Relaxed structures: Ti2TaNbC3

Films of Ti2TaNbC3 with (11-20) faces were cut to different thicknesses. Each has the bulk's composition, and bare surfaces. Indices refer to the conventional cell of the ordered crystal (R3m). The in-plane lattice was held at the bulk's, and all atoms relaxed.

Ti2TaNbC3 (R3m), relaxed in r2SCAN:
{"group": "R3m", "cell": {"a": 3.119, "c": 29.744}, "sites": [["C", "3a", 0, 0, 0.001], ["C", "3a", 0, 0, 0.2468], ["C", "3a", 0, 0, 0.7521], ["Nb", "3a", 0, 0, 0.1243], ["Ta", "3a", 0, 0, 0.625], ["Ti", "3a", 0, 0, 0.3748], ["Ti", "3a", 0, 0, 0.8761]]}

Ti2TaNbC3 (R3m), relaxed in PBEsol:
{"group": "R3m", "cell": {"a": 3.098, "c": 29.502}, "sites": [["C", "3a", 0, 0, 0.248], ["C", "3a", 0, 0, 0.7535], ["C", "3a", 0, 0, 0.9987], ["Nb", "3a", 0, 0, 0.8756], ["Ta", "3a", 0, 0, 0.375], ["Ti", "3a", 0, 0, 0.124], ["Ti", "3a", 0, 0, 0.6252]]}

The (11-20) surface of Ti2TaNbC3 (R3m), 4.6 Å film, relaxed in r2SCAN:
21
Lattice="10.0782 0.0034 0 -0.9668 5.3143 0 0 0 16.0986" pbc="T T F"
C 2.375 1.185 6.534
Ti 6.066 2.277 6.469
C 9.586 2.683 6.49
C 6.682 4.143 6.483
Ta 8.623 0.797 6.647
Nb 3.285 2.963 6.712
Ti 0.411 4.57 6.661
C 10.047 0.044 8.049
Nb 3.639 0.541 8.049
C 7.181 1.409 8.049
Ti 0.875 1.954 8.049
Ta 8.212 3.394 8.049
C 1.786 3.892 8.049
Ti 5.473 4.714 8.049
Nb 3.285 2.963 9.386
Ti 0.411 4.57 9.438
Ta 8.623 0.797 9.452
C 2.375 1.185 9.565
Ti 6.066 2.277 9.629
C 9.586 2.683 9.608
C 6.682 4.143 9.616

The (11-20) surface of Ti2TaNbC3 (R3m), 4.6 Å film, relaxed in PBEsol:
21
Lattice="9.9957 0.0002 0 -0.9605 5.2798 0 0 0 16.0986" pbc="T T F"
Ti 5.997 2.218 6.495
C -0.479 2.66 6.498
C 6.629 4.077 6.497
Ta 8.558 0.77 6.648
C 2.362 1.21 6.552
Nb 3.244 3.002 6.72
Ti 0.407 4.553 6.658
C 9.977 0.037 8.049
Nb 3.628 0.553 8.049
C 7.128 1.382 8.049
Ti 0.87 1.945 8.049
Ta 8.137 3.362 8.049
C 1.767 3.882 8.049
Ti 5.409 4.662 8.049
Nb 3.244 3.002 9.379
Ti 0.407 4.553 9.44
Ta 8.558 0.77 9.451
C 2.362 1.21 9.547
Ti 5.997 2.218 9.603
C -0.479 2.66 9.601
C 6.629 4.077 9.602

The (11-20) surface of Ti2TaNbC3 (R3m), 6.2 Å film, relaxed in r2SCAN:
28
Lattice="10.0782 0.0034 0 -0.9668 5.3143 0 0 0 17.6479" pbc="T T F"
C 2.501 1.158 6.485
C -0.443 2.634 6.521
Nb 3.095 3.07 6.454
C 6.669 4.132 6.553
Ta 8.689 0.745 6.687
Ti 0.523 4.522 6.661
Ti 5.697 2.345 6.764
Ta 8.199 3.373 7.921
C 0.035 0.015 7.985
C 7.258 1.401 7.971
Ti 0.92 1.934 8.033
C 1.862 3.89 8.024
Nb 3.675 0.559 8.109
Ti 5.504 4.785 8.087
Nb 3.191 3.216 9.539
C 2.346 1.233 9.624
Ti 5.988 2.128 9.561
Ti 0.436 4.592 9.615
Ta 8.683 0.716 9.727
C -0.448 2.672 9.663
C 6.774 4.059 9.677
Ti 5.214 5.002 10.884
Ti 1.007 1.865 10.987
Ta 8.206 3.402 10.961
C 7.153 1.475 11.095
C -0.926 5.291 11.127
Nb 3.578 0.412 11.194
C 2.018 3.815 11.163

The (11-20) surface of Ti2TaNbC3 (R3m), 6.2 Å film, relaxed in PBEsol:
28
Lattice="9.9957 0.0002 0 -0.9605 5.2798 0 0 0 17.6479" pbc="T T F"
C 2.492 1.185 6.503
C -0.433 2.618 6.519
Nb 3.084 3.096 6.498
C 6.595 4.079 6.556
Ta 8.619 0.734 6.691
Ti 0.503 4.503 6.669
Ti 5.668 2.284 6.756
C 0.036 0.015 8.003
C 7.183 1.378 7.988
Ti 0.916 1.929 8.048
Ta 8.131 3.34 7.95
C 1.836 3.872 8.039
Nb 3.647 0.559 8.109
Ti 5.453 4.728 8.082
Nb 3.167 3.199 9.539
C 2.316 1.232 9.609
Ti 5.933 2.088 9.565
C -0.445 2.655 9.645
Ti 0.436 4.569 9.6
Ta 8.611 0.7 9.698
C 6.703 4.018 9.66
Ti 5.188 4.924 10.892
Ti 0.983 1.863 10.979
Ta 8.139 3.374 10.956
C 7.075 1.439 11.092
C 2.012 3.825 11.145
C -0.913 5.258 11.128
Nb 3.564 0.456 11.15

The (11-20) surface of Ti2TaNbC3 (R3m), 7.7 Å film, relaxed in r2SCAN:
35
Lattice="10.0782 0.0034 0 -0.9668 5.3143 0 0 0 19.1972" pbc="T T F"
C 2.455 1.173 6.494
C -0.455 2.635 6.501
Nb 3.096 3.076 6.464
C 6.659 4.13 6.57
Ta 8.674 0.744 6.666
Ti 0.496 4.515 6.667
Ti 5.688 2.328 6.85
C 0.037 0.013 7.969
C 7.255 1.394 7.993
Ti 0.915 1.947 8.048
Ta 8.21 3.373 7.981
C 1.887 3.893 8.025
Nb 3.659 0.579 8.055
Ti 5.473 4.78 8.076
Ta 8.695 0.713 9.599
C 2.341 1.251 9.599
Ti 6.033 2.116 9.599
C -0.446 2.68 9.599
Nb 3.265 3.173 9.599
C 6.772 4.051 9.599
Ti 0.461 4.592 9.599
Nb 3.659 0.579 11.142
Ti 0.915 1.947 11.149
Ti 5.473 4.78 11.122
C 0.037 0.013 11.228
C 7.255 1.394 11.204
Ta 8.21 3.373 11.216
C 1.887 3.893 11.172
Ti 5.688 2.328 12.347
Ta 8.674 0.744 12.532
Ti 0.496 4.515 12.531
C 6.659 4.13 12.627
C 2.455 1.173 12.704
C -0.455 2.635 12.696
Nb 3.096 3.076 12.733

The (11-20) surface of Ti2TaNbC3 (R3m), 7.7 Å film, relaxed in PBEsol:
35
Lattice="9.9957 0.0002 0 -0.9605 5.2798 0 0 0 19.1972" pbc="T T F"
C 2.433 1.197 6.521
C -0.442 2.618 6.513
Nb 3.075 3.097 6.504
C 6.598 4.075 6.582
Ta 8.604 0.728 6.672
Ti 0.489 4.501 6.681
Ti 5.656 2.277 6.849
C 0.039 0.014 7.986
C 7.188 1.368 8.005
Ta 8.144 3.341 7.997
C 1.865 3.879 8.047
Nb 3.633 0.587 8.071
Ti 0.908 1.941 8.059
Ti 5.421 4.723 8.084
Ta 8.62 0.699 9.599
C 2.315 1.255 9.599
Ti 5.977 2.072 9.599
C -0.443 2.662 9.599
Nb 3.236 3.168 9.599
C 6.705 4.001 9.599
Ti 0.455 4.57 9.599
Nb 3.633 0.587 11.126
Ti 0.908 1.941 11.138
C 1.865 3.879 11.15
Ti 5.421 4.723 11.114
C 0.039 0.014 11.212
C 7.188 1.368 11.192
Ta 8.144 3.341 11.2
Ti 5.656 2.277 12.348
Ta 8.604 0.728 12.525
Ti 0.489 4.501 12.516
C 6.598 4.075 12.615
C 2.433 1.197 12.677
C -0.442 2.618 12.684
Nb 3.075 3.097 12.694
